Computed properties of Ta2W2MoS10 (Cm)

The starting structure is that of WS2 (R3m), with 2/5 of the W replaced by Ta and 1/5 of the W replaced by Mo in one ordered arrangement.

How was it computed?
Structure relaxed by r2SCAN+D3(BJ) in our DFT code. Also run on that structure: the hybrid HSE06+D3(BJ) (our DFT code) and N12 (VASP). Relaxed separately: rVV10 (our DFT code).

Computing times, on virtual CPUs of a shared AMD EPYC server
Method | k-points | One run
r2SCAN+D3(BJ) (our DFT code) | 10×6×10 | 3.1 min on 6 CPUs
r2SCAN+D3(BJ) (VASP) | 10×6×10 | not given
rVV10 (our DFT code) | 10×6×10 | 92 s on 4 CPUs
N12 (VASP) | 10×6×10 | not given
r2SCAN+SOC (our DFT code) | 10×6×10 | 3.6 min on 8 CPUs
HSE06+D3(BJ) (our DFT code) | 10×6×10 | 2.4 min on 16 CPUs
One run is the wall time to compute the 15-atom cell from scratch, at fixed geometry with those k-points, plus any analysis of its bands, orbitals and charges, which differs between methods.

The formation energy's elemental references include the S8 molecule. HSE06+D3(BJ) tends to make a metal's bands too wide and its moments too large, so a GGA is often nearer to measurement. N12 is a nonseparable gradient functional of the Minnesota family, fitted to molecules and solids. The density of states is a broadened average over interpolated bands, and can be 20% or more from the value at the Fermi level itself.

Where are the atoms?
The crystal is monoclinic (Cm). Its primitive cell in POSCAR format:
Ta2W2MoS10
1.0
0 3.2319 0
-1.2665 0 6.2557
13.5731 -1.6159 0.4371
S Mo Ta W
10 1 2 2
Direct
0.8877 0.5153 0.7754
0.853 0.9626 0.706
0.2828 0.3132 0.5656
0.2493 0.7461 0.4986
0.681 0.1021 0.362
0.6466 0.5484 0.2932
0.0824 0.9096 0.1647
0.0485 0.3481 0.0969
0.4848 0.7151 0.9695
0.451 0.1525 0.902
0.5978 0.1936 0.1955
0.8051 0.6083 0.6101
0.1966 0.3911 0.3932
0.0005 0.9991 0.001
0.4018 0.8018 0.8036

What does the calculation predict?
Property | r2SCAN+D3(BJ) | HSE06+D3(BJ) | rVV10 | N12
Formation energy (eV/atom) | −1.129 | n/a | −1.018 | n/a
Volume per atom (Å³) | 18.41 | n/a | 19.03 | n/a
Density of states within 0.4 eV of E_F (states/eV per atom) | 0.21 | 0.16 | 0.26 | 0.25

It has no band gap in r2SCAN+D3(BJ), and the states at the Fermi level are mainly Ta d and S p. It has none in HSE06+D3(BJ) either.